Ti5SSe5Te4 (P3m1)

This crystal was modelled from Pt5SSe5Te4 (P3m1; itself made from PtSe2 by substitution) by replacing Pt by Ti.

Method
The geometry is from PBE+D3(BJ) (GPAW, 550 eV cutoff) under symmetry constraints. Single-point runs followed with r2SCAN+rVV10 (VASP).

Computing times, on virtual CPUs of a shared server
Method | k-points | One run
PBE+D3(BJ) (GPAW) | 10×10×2 | 3.3 min on 8 CPUs
r2SCAN+rVV10 (VASP) | 10×10×2 | not given
One run is the wall time to compute the 15-atom cell from scratch, at fixed geometry with those k-points, plus any analysis of its bands, orbitals and charges, which differs between methods.

The cell's proportions changed by 38% as it relaxed. The density of states is a broadened average over interpolated bands, and can be 20% or more from the value at the Fermi level itself. The formation energy's elemental references include the S8 molecule. A review of the runs doubts the density of states, as the average over energy may be far from the value at the Fermi level itself, and can even change the other way.

Structure
The crystal is trigonal (P3m1). Its primitive cell in fractional coordinates:
a, b, c = 3.541, 3.541, 30.764 Å; α, β, γ = 90°, 90°, 120°
S 0.3333 0.6667 0.4542
Se 0.6667 0.3333 0.1389
Se 0.3333 0.6667 0.049
Se 0.6667 0.3333 0.7466
Se 0.3333 0.6667 0.6566
Se 0.6667 0.3333 0.9494
Te 0.6667 0.3333 0.3522
Te 0.3333 0.6667 0.2473
Te 0.6667 0.3333 0.5483
Te 0.3333 0.6667 0.8549
Ti 0 0 0.9992
Ti 0 0 0.1866
Ti 0 0 0.4134
Ti 0 0 0.6089
Ti 0 0 0.7944

Properties
Property | PBE+D3(BJ) | r2SCAN+rVV10
Formation energy (eV/atom) | −0.990 | n/a
Volume per atom (Å³) | 22.28 | n/a
Density of states within 0.4 eV of E_F (states/eV per atom) | 0.44 | 0.36

It has no band gap in PBE+D3(BJ), and the states at the Fermi level are mainly Ti d.